Relaxed structures: In3PSb2

Biaxial strain was applied to In3PSb2 in the (001) plane. Positive strain is tensile. The atoms and the rest of the lattice relaxed, so that the only stress is the imposed one.

In3PSb2 (I-4m2), +0.5% biaxial strain in the (001) plane, relaxed in PBE (VASP):
{"group": "I-4m2", "cell": {"a": 4.558, "c": 19.106}, "sites": [["In", "2b", 0, 0, 0.5], ["In", "4e", 0, 0, 0.1777], ["P", "2d", 0, 0.5, 0.75], ["Sb", "4f", 0, 0.5, 0.0888]]}

In3PSb2 (I-4m2), +1% biaxial strain in the (001) plane, relaxed in PBE (VASP):
{"group": "I-4m2", "cell": {"a": 4.581, "c": 19.005}, "sites": [["In", "2b", 0, 0, 0.5], ["In", "4e", 0, 0, 0.1778], ["P", "2d", 0, 0.5, 0.75], ["Sb", "4f", 0, 0.5, 0.0888]]}

In3PSb2 (I-4m2), +1.5% biaxial strain in the (001) plane, relaxed in PBE (VASP):
{"group": "I-4m2", "cell": {"a": 4.603, "c": 18.901}, "sites": [["In", "2b", 0, 0, 0.5], ["In", "4e", 0, 0, 0.1778], ["P", "2d", 0, 0.5, 0.75], ["Sb", "4f", 0, 0.5, 0.0889]]}

In3PSb2 (I-4m2), +1.5% biaxial strain in the (001) plane, other dimensions held, relaxed in PBE (VASP):
{"group": "I-4m2", "cell": {"a": 4.603, "c": 19.205}, "sites": [["In", "2b", 0, 0, 0.5], ["In", "4e", 0, 0, 0.1776], ["P", "2d", 0, 0.5, 0.75], ["Sb", "4f", 0, 0.5, 0.0888]]}
